Relaxed structures: Mg2FeO4

In Mg2FeO4, one Mg atom in 8 was replaced by Mn or Co. All runs used one cell of 28 atoms, in which the atoms and the lattice relaxed.

Mg2FeO4 (I41/amd), spin-polarized, relaxed in PBEsol:
{"group": "I4_1/amd", "origin": 2, "cell": {"a": 5.875, "c": 8.315}, "sites": [["Fe", "4a", 0, 0.25, 0.875], ["Mg", "8d", 0, 0, 0.5], ["O", "16h", 0, 0.0018, 0.2511]]}

Mn substituting for Mg in Mg2FeO4 (I41/amd), 1 in 8, spin-polarized, relaxed in PBEsol:
{"group": "P2/m", "cell": {"a": 5.89, "b": 5.867, "c": 8.31, "beta": 90.22}, "sites": [["Fe", "2m", 0.2541, 0, 0.1265], ["Fe", "2n", 0.2422, 0.5, 0.3711], ["Mg", "1b", 0, 0.5, 0], ["Mg", "1e", 0.5, 0.5, 0], ["Mg", "1g", 0.5, 0, 0.5], ["Mg", "4o", 0.2514, 0.2501, 0.75], ["Mn", "1c", 0, 0, 0.5], ["O", "2m", 0.0018, 0, 0.7296], ["O", "2m", 0.4959, 0, 0.7459], ["O", "2n", 0.0104, 0.5, 0.7544], ["O", "2n", 0.4947, 0.5, 0.7468], ["O", "4o", 0.2327, 0.2291, 0.5013], ["O", "4o", 0.2489, 0.25, 0.9979]]}

Mn substituting for Mg in Mg2FeO4 (I41/amd), 1 in 8, spin-polarized, relaxed in r2SCAN:
{"group": "P2/m", "cell": {"a": 5.899, "b": 5.858, "c": 8.335, "beta": 90.15}, "sites": [["Fe", "2m", 0.2545, 0, 0.1266], ["Fe", "2n", 0.2418, 0.5, 0.37], ["Mg", "1b", 0, 0.5, 0], ["Mg", "1e", 0.5, 0.5, 0], ["Mg", "1g", 0.5, 0, 0.5], ["Mg", "4o", 0.2519, 0.2506, 0.75], ["Mn", "1c", 0, 0, 0.5], ["O", "2m", 0.0028, 0, 0.7299], ["O", "2m", 0.4955, 0, 0.7449], ["O", "2n", 0.0119, 0.5, 0.7562], ["O", "2n", 0.4943, 0.5, 0.749], ["O", "4o", 0.2333, 0.2291, 0.5024], ["O", "4o", 0.2488, 0.25, 0.9973]]}

Mn substituting for Mg in Mg2FeO4 (I41/amd), 1 in 8, spin-polarized, relaxed in HSE06:
{"group": "P2/m", "cell": {"a": 5.902, "b": 5.806, "c": 8.401, "beta": 90.28}, "sites": [["Fe", "2m", 0.2567, 0, 0.372], ["Fe", "2n", 0.2404, 0.5, 0.1333], ["Mg", "1d", 0.5, 0, 0], ["Mg", "1f", 0, 0.5, 0.5], ["Mg", "1h", 0.5, 0.5, 0.5], ["Mg", "4o", 0.2504, 0.2513, 0.753], ["Mn", "1a", 0, 0, 0], ["O", "2m", 0.0006, 0, 0.2283], ["O", "2m", 0.4989, 0, 0.7559], ["O", "2n", 0.0124, 0.5, 0.7365], ["O", "2n", 0.4939, 0.5, 0.7433], ["O", "4o", 0.2325, 0.2298, 0.9966], ["O", "4o", 0.2482, 0.2375, 0.5026]]}

Co substituting for Mg in Mg2FeO4 (I41/amd), 1 in 8, spin-polarized, relaxed in PBEsol:
{"group": "P2/m", "cell": {"a": 5.87, "b": 5.851, "c": 8.242, "beta": 90.32}, "sites": [["Co", "1c", 0, 0, 0.5], ["Fe", "2m", 0.2527, 0, 0.1287], ["Fe", "2n", 0.2401, 0.5, 0.3741], ["Mg", "1b", 0, 0.5, 0], ["Mg", "1e", 0.5, 0.5, 0], ["Mg", "1g", 0.5, 0, 0.5], ["Mg", "4o", 0.25, 0.2487, 0.7487], ["O", "2m", 0.0006, 0, 0.2711], ["O", "2m", 0.4933, 0, 0.7449], ["O", "2n", 0.01, 0.5, 0.7513], ["O", "2n", 0.4939, 0.5, 0.7413], ["O", "4o", 0.2295, 0.2286, 0.4982], ["O", "4o", 0.2488, 0.2511, 0.9976]]}

Co substituting for Mg in Mg2FeO4 (I41/amd), 1 in 8, spin-polarized, relaxed in r2SCAN (doubtful):
{"group": "P2/m", "cell": {"a": 5.892, "b": 5.863, "c": 8.248, "beta": 90.33}, "sites": [["Co", "1c", 0, 0, 0.5], ["Fe", "2m", 0.2538, 0, 0.1283], ["Fe", "2n", 0.2397, 0.5, 0.373], ["Mg", "1b", 0, 0.5, 0], ["Mg", "1e", 0.5, 0.5, 0], ["Mg", "1g", 0.5, 0, 0.5], ["Mg", "4o", 0.2517, 0.2496, 0.7492], ["O", "2m", 0.0019, 0, 0.7269], ["O", "2m", 0.4917, 0, 0.7447], ["O", "2n", 0.0126, 0.5, 0.7523], ["O", "2n", 0.4935, 0.5, 0.7422], ["O", "4o", 0.2304, 0.2267, 0.4995], ["O", "4o", 0.2487, 0.2527, 0.9974]]}
